Crystal record: CaAlNbIr2 (I-4m2)

This crystal was derived from CaTiNbIr2 (I-4m2) by replacing Ti by Al.

We optimised the atoms and lattice with plane-wave r2SCAN in our DFT code, keeping the symmetry. For comparison we relaxed it with PBEsol (our DFT code).

Computing times, on virtual CPUs of a shared AMD EPYC server
Method | k-points | One run
r2SCAN (our DFT code) | 9×9×9 | 49 s on 1 CPU
PBEsol (our DFT code) | 9×9×9 | 26 s on 1 CPU
revTPSS (VASP) | 9×9×9 | not given
r2SCAN-L (VASP) | 9×9×9 | not given
HSE06 (our DFT code) | 7×7×7 | 47 s on 4 CPUs
PBEsol+DMFT (w2dynamics) | 10×10×10 | not given
One run is the wall time to compute the 5-atom cell from scratch, at fixed geometry with those k-points, plus any analysis of its bands, orbitals and charges, which differs between methods. DMFT's k-points and times are for primitive cells, which can have fewer atoms, and one run covers its bands and all the iterations of its loop.

The plasma energy is the unscreened one, from the bands' slopes on the Fermi surface, which was sampled on a fine grid of its own, and not on the k-mesh. It is not the plasmon's energy, which is shifted by transitions between bands. Among metals that have been measured, Drude fits to optical data mostly come within 10% of such values for simple and noble metals. They are up to about 40% lower for transition metals and their compounds, and lower still for strongly correlated ones. The mean over directions is a root mean square. Spin-orbit coupling can matter with Ir: in tests on metals with 5d elements, it lowered the plasma energy by 5% typically and 17% at most. The resistivity is only the part that phonons cause in a perfect, ordered crystal, by the Boltzmann equation with harmonic phonons and no thermal expansion. In tests, half of 74 compounds measured 1.1 to 2 times r2SCAN's value, or 1.2 to 2.1 times PBEsol's, in part from their defects. A quarter measured more, carbides often several times as much, and a few about a third less than was computed. Spin-orbit coupling is left out, and can matter with Ir: in tests with Ta, W, Re, Ir and Pt, leaving it out put the resistivity 4 to 36% low. The mean over directions is the inverse of the mean conductivity, and is near a polycrystal's value.

Formation energy (eV/atom): r2SCAN gives −0.713, PBEsol gives −0.573
Volume per atom (Å³): r2SCAN gives 19.26, PBEsol gives 18.94
Resistivity from phonons at 300 K (mean over directions), in μΩ cm: r2SCAN gives 51.4, PBEsol gives 48.4
Drude plasma energy (mean over directions), in eV: r2SCAN gives 3.51, PBEsol gives 3.46

It has no band gap in r2SCAN. It has none in HSE06 either. Dynamical mean-field theory (PBEsol+DMFT in w2dynamics; U = 3 eV and J = 0.48 eV on Nb d) describes the paramagnet at 600 K. Such results depend on U and J. The paramagnet is a Fermi liquid. It has a mass enhancement of 1.0 and no large unscreened d moment.

At 0 K, r2SCAN finds no imaginary vibration in a supercell of 135 atoms.

{"space_group": "I-4m2 (No. 119)", "abc_angstrom": [4.166, 4.166, 11.101], "angles": [90, 90, 90], "sites": [["Ca", "2a", 0, 0, 0], ["Al", "2d", 0.5, 0, 0.25], ["Nb", "2c", 0, 0.5, 0.25], ["Ir", "4e", 0, 0, 0.3844]]}